Relaxed structures: Al6BAs7

One point defect at a time was put into Al6BAs7: B vacancy; As vacancy (site 4 of 7). The perfect cell has 56 atoms. Its lattice was held, and the atoms relaxed.

A neutral B vacancy in Al6BAs7 (R3m), 56-atom cell, spin-polarized, relaxed in r2SCAN (doubtful: the result may have an error that comes from the set-up or the analysis):
{"group": "R3m", "cell": {"a": 7.871, "c": 67.802}, "sites": [["Al", "3a", 0, 0, 0.0731], ["Al", "3a", 0, 0, 0.2141], ["Al", "3a", 0, 0, 0.36], ["Al", "3a", 0, 0, 0.4958], ["Al", "3a", 0, 0, 0.6436], ["Al", "3a", 0, 0, 0.928], ["Al", "9b", 0.0027, 0.5014, 0.3589], ["Al", "9b", 0.1669, 0.3338, 0.5453], ["Al", "9b", 0.1672, 0.3344, 0.977], ["Al", "9b", 0.1674, 0.3349, 0.2614], ["Al", "9b", 0.1709, 0.3419, 0.8305], ["Al", "9b", 0.176, 0.3521, 0.4087], ["As", "3a", 0, 0, 0.0373], ["As", "3a", 0, 0, 0.1785], ["As", "3a", 0, 0, 0.3235], ["As", "3a", 0, 0, 0.4595], ["As", "3a", 0, 0, 0.6075], ["As", "3a", 0, 0, 0.7596], ["As", "3a", 0, 0, 0.8915], ["As", "9b", 0.0002, 0.5001, 0.1754], ["As", "9b", 0.0005, 0.5002, 0.3228], ["As", "9b", 0.001, 0.5005, 0.7527], ["As", "9b", 0.1668, 0.3336, 0.9406], ["As", "9b", 0.1679, 0.3358, 0.3723], ["As", "9b", 0.1685, 0.337, 0.2252], ["As", "9b", 0.1977, 0.3954, 0.7942], ["B", "9b", 0.0199, 0.51, 0.7828]]}

A neutral As vacancy (site 4 of 7) in Al6BAs7 (R3m), 56-atom cell, spin-polarized, relaxed in r2SCAN:
{"group": "R3m", "cell": {"a": 7.871, "c": 67.802}, "sites": [["Al", "3a", 0, 0, 0.0743], ["Al", "3a", 0, 0, 0.2124], ["Al", "3a", 0, 0, 0.3527], ["Al", "3a", 0, 0, 0.4972], ["Al", "3a", 0, 0, 0.6437], ["Al", "3a", 0, 0, 0.9302], ["Al", "9b", 0.0011, 0.5005, 0.9284], ["Al", "9b", 0.0013, 0.5006, 0.4968], ["Al", "9b", 0.0024, 0.5012, 0.3592], ["Al", "9b", 0.0045, 0.5022, 0.0734], ["Al", "9b", 0.1676, 0.3353, 0.5463], ["Al", "9b", 0.174, 0.348, 0.9787], ["As", "3a", 0, 0, 0.0382], ["As", "3a", 0, 0, 0.176], ["As", "3a", 0, 0, 0.4606], ["As", "3a", 0, 0, 0.6075], ["As", "3a", 0, 0, 0.7523], ["As", "3a", 0, 0, 0.8934], ["As", "9b", 0.0011, 0.5005, 0.8922], ["As", "9b", 0.0011, 0.5006, 0.3232], ["As", "9b", 0.0012, 0.5006, 0.4602], ["As", "9b", 0.0115, 0.5057, 0.0368], ["As", "9b", 0.167, 0.334, 0.0868], ["As", "9b", 0.1671, 0.3343, 0.51], ["As", "9b", 0.1695, 0.339, 0.9422], ["B", "3a", 0, 0, 0.7835], ["B", "9b", 0.1672, 0.3344, 0.1175]]}

A neutral As vacancy (site 4 of 7) in Al6BAs7 (R3m), 56-atom cell, spin-polarized, relaxed in PBEsol:
{"group": "R3m", "cell": {"a": 7.854, "c": 67.821}, "sites": [["Al", "3a", 0, 0, 0.0693], ["Al", "3a", 0, 0, 0.3563], ["Al", "3a", 0, 0, 0.5029], ["Al", "3a", 0, 0, 0.6485], ["Al", "3a", 0, 0, 0.7878], ["Al", "3a", 0, 0, 0.9257], ["Al", "9b", 0.0028, 0.5014, 0.787], ["Al", "9b", 0.0201, 0.5101, 0.3542], ["Al", "9b", 0.1674, 0.3348, 0.4049], ["Al", "9b", 0.1676, 0.3351, 0.8368], ["Al", "9b", 0.1684, 0.3367, 0.974], ["Al", "9b", 0.1694, 0.3387, 0.2601], ["As", "3a", 0, 0, 0.1062], ["As", "3a", 0, 0, 0.2478], ["As", "3a", 0, 0, 0.3925], ["As", "3a", 0, 0, 0.5395], ["As", "3a", 0, 0, 0.8242], ["As", "3a", 0, 0, 0.9618], ["As", "9b", 0.0008, 0.5004, 0.2464], ["As", "9b", 0.0013, 0.5007, 0.8233], ["As", "9b", 0.007, 0.5035, 0.3908], ["As", "9b", 0.1669, 0.3338, 0.01], ["As", "9b", 0.1674, 0.3348, 0.8734], ["As", "9b", 0.1674, 0.3348, 0.4411], ["As", "9b", 0.1743, 0.3485, 0.2967], ["B", "3a", 0, 0, 0.2167], ["B", "9b", 0.0013, 0.5006, 0.2158]]}
